Relaxed structures: Ni4AuGa3

One point defect at a time was put into Ni4AuGa3: Ni vacancy; Au-on-Ni antisite; Au-on-Ga antisite (site 1 of 3). The perfect cell has 32 atoms. Its lattice was held, and the atoms relaxed.

Ni4AuGa3 (P4/mmm), relaxed in PBEsol:
{"group": "P4/mmm", "cell": {"a": 3.934, "c": 6.376}, "sites": [["Au", "1a", 0, 0, 0], ["Ga", "1b", 0, 0, 0.5], ["Ga", "1c", 0.5, 0.5, 0], ["Ga", "1d", 0.5, 0.5, 0.5], ["Ni", "4i", 0, 0.5, 0.2717]]}

Ni4AuGa3 (P4/mmm), relaxed in r2SCAN+rVV10:
{"group": "P4/mmm", "cell": {"a": 3.919, "c": 6.41}, "sites": [["Au", "1a", 0, 0, 0], ["Ga", "1b", 0, 0, 0.5], ["Ga", "1c", 0.5, 0.5, 0], ["Ga", "1d", 0.5, 0.5, 0.5], ["Ni", "4i", 0, 0.5, 0.2719]]}

A neutral Ni vacancy in Ni4AuGa3 (P4/mmm), 32-atom cell, relaxed in r2SCAN:
{"group": "Imm2", "cell": {"a": 7.869, "b": 7.869, "c": 12.861}, "sites": [["Au", "4c", 0.2367, 0, 0.2566], ["Au", "4c", 0.2469, 0, 0.7485], ["Ga", "4c", 0.2444, 0, 0.4935], ["Ga", "4c", 0.2473, 0.5, 0.5025], ["Ga", "4d", 0, 0.2457, 0.4945], ["Ga", "4d", 0, 0.2513, 0.2503], ["Ga", "4d", 0, 0.2517, 0.7505], ["Ga", "4d", 0, 0.2518, 0.0024], ["Ni", "2a", 0, 0, 0.1141], ["Ni", "2a", 0, 0, 0.6101], ["Ni", "2a", 0, 0, 0.8887], ["Ni", "2b", 0, 0.5, 0.1135], ["Ni", "2b", 0, 0.5, 0.3841], ["Ni", "2b", 0, 0.5, 0.6186], ["Ni", "2b", 0, 0.5, 0.8846], ["Ni", "8e", 0.2442, 0.2429, 0.8868], ["Ni", "8e", 0.2457, 0.2505, 0.6139]]}

A neutral Ni vacancy in Ni4AuGa3 (P4/mmm), 32-atom cell, relaxed in PBEsol:
{"group": "Imm2", "cell": {"a": 7.867, "b": 7.867, "c": 12.751}, "sites": [["Au", "4c", 0.2363, 0, 0.2567], ["Au", "4c", 0.2473, 0, 0.7484], ["Ga", "4c", 0.2437, 0, 0.4929], ["Ga", "4c", 0.247, 0.5, 0.5027], ["Ga", "4d", 0, 0.2452, 0.4942], ["Ga", "4d", 0, 0.2508, 0.2509], ["Ga", "4d", 0, 0.2514, 0.7503], ["Ga", "4d", 0, 0.252, 0.0026], ["Ni", "2a", 0, 0, 0.1141], ["Ni", "2a", 0, 0, 0.6106], ["Ni", "2a", 0, 0, 0.8885], ["Ni", "2b", 0, 0.5, 0.1137], ["Ni", "2b", 0, 0.5, 0.3839], ["Ni", "2b", 0, 0.5, 0.6194], ["Ni", "2b", 0, 0.5, 0.8841], ["Ni", "8e", 0.2437, 0.2424, 0.8865], ["Ni", "8e", 0.2456, 0.2504, 0.6142]]}

A neutral Ni vacancy in Ni4AuGa3 (P4/mmm), 32-atom cell, relaxed in r2SCAN+rVV10:
{"group": "Imm2", "cell": {"a": 7.837, "b": 7.837, "c": 12.821}, "sites": [["Au", "4c", 0.2364, 0, 0.2567], ["Au", "4c", 0.2472, 0, 0.7485], ["Ga", "4c", 0.2441, 0, 0.4934], ["Ga", "4c", 0.2473, 0.5, 0.5025], ["Ga", "4d", 0, 0.2454, 0.4943], ["Ga", "4d", 0, 0.2512, 0.2506], ["Ga", "4d", 0, 0.2517, 0.7505], ["Ga", "4d", 0, 0.2518, 0.0024], ["Ni", "2a", 0, 0, 0.1141], ["Ni", "2a", 0, 0, 0.6105], ["Ni", "2a", 0, 0, 0.8884], ["Ni", "2b", 0, 0.5, 0.1135], ["Ni", "2b", 0, 0.5, 0.384], ["Ni", "2b", 0, 0.5, 0.6189], ["Ni", "2b", 0, 0.5, 0.8843], ["Ni", "8e", 0.2441, 0.2429, 0.8866], ["Ni", "8e", 0.2458, 0.2505, 0.6141]]}

A neutral Au-on-Ni antisite in Ni4AuGa3 (P4/mmm), 32-atom cell, relaxed in r2SCAN:
32
Lattice="0 7.8688 0 -7.8688 0 0 3.9344 3.9344 6.4305" pbc="T T T"
Au -3.934 0.018 0.03
Au -3.934 3.917 0.03
Ga -5.866 5.902 0.03
Ga -2.003 5.902 0.03
Au 0 1.967 1.546
Ni -3.934 5.902 1.729
Ni -3.934 1.967 1.802
Ni -5.913 3.946 1.768
Ni -1.955 3.946 1.768
Ni 0 5.902 1.844
Ni -5.913 7.857 1.768
Ni -1.955 7.857 1.768
Ga -3.934 3.969 3.213
Ga -5.867 5.902 3.223
Ga -2.001 5.902 3.223
Ga -3.934 7.834 3.213
Ga 0 3.953 3.278
Ga 0 7.85 3.278
Ga -1.978 9.836 3.266
Ga 1.978 9.836 3.266
Ni -3.934 9.836 4.56
Ni -1.955 3.943 4.675
Ni 1.955 3.943 4.675
Ni 0 5.902 4.657
Ni -1.955 7.861 4.675
Ni 1.955 7.861 4.675
Ni -3.934 5.902 4.774
Ni 0 9.836 4.75
Ga -1.857 5.902 6.329
Ga 1.857 5.902 6.329
Au -3.934 8.058 6.359
Au -3.934 11.614 6.359

A neutral Au-on-Ni antisite in Ni4AuGa3 (P4/mmm), 32-atom cell, relaxed in PBEsol:
32
Lattice="0 7.8672 0 -7.8672 0 0 3.9336 3.9336 6.3757" pbc="T T T"
Au -3.934 0.018 0.026
Au -3.934 3.916 0.026
Ga -5.868 5.9 0.026
Ga -1.999 5.9 0.026
Au 0 1.967 1.527
Ni -5.913 3.943 1.747
Ni -1.954 3.943 1.747
Ni -3.934 5.9 1.706
Ni -5.913 7.858 1.747
Ni -1.954 7.858 1.747
Ni -3.934 1.967 1.783
Ni 0 5.9 1.832
Ga 0 3.949 3.25
Ga -3.934 3.97 3.185
Ga -5.863 5.9 3.196
Ga -2.004 5.9 3.196
Ga -3.934 7.83 3.185
Ga 0 7.852 3.25
Ga -1.976 9.834 3.235
Ga 1.976 9.834 3.235
Ni -3.934 9.834 4.519
Ni -1.957 3.941 4.639
Ni 1.957 3.941 4.639
Ni 0 5.9 4.616
Ni -1.957 7.86 4.639
Ni 1.957 7.86 4.639
Ni -3.934 5.9 4.749
Ni 0 9.834 4.712
Ga -1.852 5.9 6.282
Ga 1.852 5.9 6.282
Au -3.934 8.058 6.309
Au -3.934 11.609 6.309

A neutral Au-on-Ni antisite in Ni4AuGa3 (P4/mmm), 32-atom cell, relaxed in r2SCAN+rVV10:
32
Lattice="0 7.8372 0 -7.8372 0 0 3.9186 3.9186 6.4104" pbc="T T T"
Au -3.919 0.016 0.027
Au -3.919 3.902 0.027
Ga -5.844 5.878 0.027
Ga -1.994 5.878 0.027
Au 0 1.959 1.551
Ni -3.919 5.878 1.722
Ni -3.919 1.959 1.791
Ni -5.889 3.929 1.759
Ni -1.948 3.929 1.759
Ni 0 5.878 1.832
Ni -5.889 7.827 1.759
Ni -1.948 7.827 1.759
Ga -3.919 3.952 3.203
Ga -5.844 5.878 3.212
Ga -1.993 5.878 3.212
Ga -3.919 7.803 3.203
Ga 0 3.939 3.268
Ga 0 7.817 3.268
Ga -1.973 9.796 3.256
Ga 1.973 9.796 3.256
Ni 0 5.878 4.646
Ni -3.919 9.796 4.553
Ni -1.948 3.927 4.663
Ni 1.948 3.927 4.663
Ni -1.948 7.829 4.663
Ni 1.948 7.829 4.663
Ni 0 9.796 4.733
Ni -3.919 5.878 4.76
Ga -1.853 5.878 6.312
Ga 1.853 5.878 6.312
Au -3.919 8.02 6.341
Au -3.919 11.573 6.341

A neutral Au-on-Ga antisite (site 1 of 3) in Ni4AuGa3 (P4/mmm), 32-atom cell, relaxed in r2SCAN:
{"group": "I4/mmm", "cell": {"a": 7.869, "c": 12.861}, "sites": [["Au", "2a", 0, 0, 0], ["Au", "4d", 0, 0.5, 0.25], ["Au", "4e", 0, 0, 0.2506], ["Ga", "2b", 0, 0, 0.5], ["Ga", "4c", 0, 0.5, 0], ["Ga", "8f", 0.25, 0.25, 0.25], ["Ga", "8h", 0.2452, 0.2452, 0], ["Ni", "16n", 0, 0.249, 0.3875], ["Ni", "16n", 0, 0.2586, 0.1206]]}

A neutral Au-on-Ga antisite (site 1 of 3) in Ni4AuGa3 (P4/mmm), 32-atom cell, relaxed in PBEsol:
{"group": "I4/mmm", "cell": {"a": 7.867, "c": 12.751}, "sites": [["Au", "2a", 0, 0, 0], ["Au", "4d", 0, 0.5, 0.25], ["Au", "4e", 0, 0, 0.2505], ["Ga", "2b", 0, 0, 0.5], ["Ga", "4c", 0, 0.5, 0], ["Ga", "8f", 0.25, 0.25, 0.25], ["Ga", "8h", 0.2449, 0.2449, 0], ["Ni", "16n", 0, 0.2491, 0.3873], ["Ni", "16n", 0, 0.2583, 0.1208]]}

A neutral Au-on-Ga antisite (site 1 of 3) in Ni4AuGa3 (P4/mmm), 32-atom cell, relaxed in r2SCAN+rVV10:
{"group": "I4/mmm", "cell": {"a": 7.837, "c": 12.821}, "sites": [["Au", "2a", 0, 0, 0], ["Au", "4d", 0, 0.5, 0.25], ["Au", "4e", 0, 0, 0.2505], ["Ga", "2b", 0, 0, 0.5], ["Ga", "4c", 0, 0.5, 0], ["Ga", "8f", 0.25, 0.25, 0.25], ["Ga", "8h", 0.2453, 0.2453, 0], ["Ni", "16n", 0, 0.249, 0.3872], ["Ni", "16n", 0, 0.2585, 0.1206]]}
